Relaxed structures: Cu2FeGeS4

A uniaxial stress strained Cu2FeGeS4 along [001]. Positive strain is tensile. The atoms and the rest of the lattice relaxed, so that the only stress is the imposed one.

Cu2FeGeS4 (I-42m), -1.6% uniaxial strain along [001], spin-polarized, not the ground state, relaxed in PBE:
{"group": "I-42m", "cell": {"a": 5.363, "c": 10.399}, "sites": [["Cu", "4d", 0, 0.5, 0.25], ["Fe", "2a", 0, 0, 0], ["Ge", "2b", 0, 0, 0.5], ["S", "8i", 0.2492, 0.2492, 0.1262]]}

Cu2FeGeS4 (I-42m), -0.8% uniaxial strain along [001], spin-polarized, not the ground state, relaxed in PBE:
{"group": "I-42m", "cell": {"a": 5.348, "c": 10.484}, "sites": [["Cu", "4d", 0, 0.5, 0.25], ["Fe", "2a", 0, 0, 0], ["Ge", "2b", 0, 0, 0.5], ["S", "8i", 0.2491, 0.2491, 0.126]]}

Cu2FeGeS4 (I-42m), +0.8% uniaxial strain along [001], spin-polarized, not the ground state, relaxed in PBE:
{"group": "I-42m", "cell": {"a": 5.318, "c": 10.653}, "sites": [["Cu", "4d", 0, 0.5, 0.25], ["Fe", "2a", 0, 0, 0], ["Ge", "2b", 0, 0, 0.5], ["S", "8i", 0.2489, 0.2489, 0.1256]]}

Cu2FeGeS4 (I-42m), +1.6% uniaxial strain along [001], spin-polarized, not the ground state, relaxed in PBE:
{"group": "I-42m", "cell": {"a": 5.303, "c": 10.737}, "sites": [["Cu", "4d", 0, 0.5, 0.25], ["Fe", "2a", 0, 0, 0], ["Ge", "2b", 0, 0, 0.5], ["S", "8i", 0.2488, 0.2488, 0.1254]]}

Cu2FeGeS4 (I-42m), +1.6% uniaxial strain along [001], other dimensions held, spin-polarized, not the ground state, relaxed in PBE:
{"group": "I-42m", "cell": {"a": 5.333, "c": 10.737}, "sites": [["Cu", "4d", 0, 0.5, 0.25], ["Fe", "2a", 0, 0, 0], ["Ge", "2b", 0, 0, 0.5], ["S", "8i", 0.249, 0.249, 0.1254]]}
